Tetragonal TiRhAl2 from first principles

TiRhAl2 was modelled from TiAgAl2 (P4/mmm; itself made from TiAl3 by substitution) by replacing Ag by Rh.

We optimised the atoms and lattice with plane-wave PBEsol, keeping the symmetry. For comparison we relaxed it with the machine-learned potential MACE-MPA-0.

Computing times, on virtual CPUs of a shared Intel Xeon (Granite Rapids) server
Method | k-points | One run
PBEsol | 9×9×10 | 20 s on 1 CPU
r2SCAN | 9×9×10 | 14 s on 1 CPU
MACE-MPA-0 | n/a | under 1 s on 1 CPU
One run is the wall time to compute the 4-atom cell from scratch, at fixed geometry with those k-points, plus any analysis of its bands, orbitals and charges, which differs between methods.

The plasma energy is the unscreened one, from the bands' slopes on the Fermi surface, which was sampled on a fine grid of its own, and not on the k-mesh. It is not the plasmon's energy, which is shifted by transitions between bands. Among metals that have been measured, Drude fits to optical data mostly come within 10% of such values for simple and noble metals. They are up to about 40% lower for transition metals and their compounds, and lower still for strongly correlated ones. The mean over directions is a root mean square. The resistivity is only the part that phonons cause in a perfect, ordered crystal, by the Boltzmann equation with harmonic phonons and no thermal expansion. In tests, half of 39 compounds measured 1.2 to 2 times PBEsol's, in part from their defects. A third measured more, carbides often several times as much, and a few somewhat less. The mean over directions is the inverse of the mean conductivity, and is near a polycrystal's value.

data_TiRhAl2
_symmetry_space_group_name_H-M 'P4/mmm'
_symmetry_Int_Tables_number 123
_cell_length_a 3.88
_cell_length_b 3.88
_cell_length_c 3.866
_cell_angle_alpha 90
_cell_angle_beta 90
_cell_angle_gamma 90
loop_
_atom_site_label
_atom_site_fract_x
_atom_site_fract_y
_atom_site_fract_z
Al1 0 0.5 0.5
Ti1 0 0 0
Rh1 0.5 0.5 0

Formation energy (eV/atom): PBEsol gives −0.637, MACE-MPA-0 gives −0.648
Volume per atom (Å³): PBEsol gives 14.55, MACE-MPA-0 gives 14.85
Resistivity from phonons at 300 K (mean over directions), in μΩ cm: PBEsol gives 24.2
Drude plasma energy (mean over directions), in eV: PBEsol gives 4.80

It has no band gap in PBEsol, and the states at the Fermi level are mainly Ti d and Rh d.

At 0 K, PBEsol finds no imaginary vibration in a supercell of 108 atoms.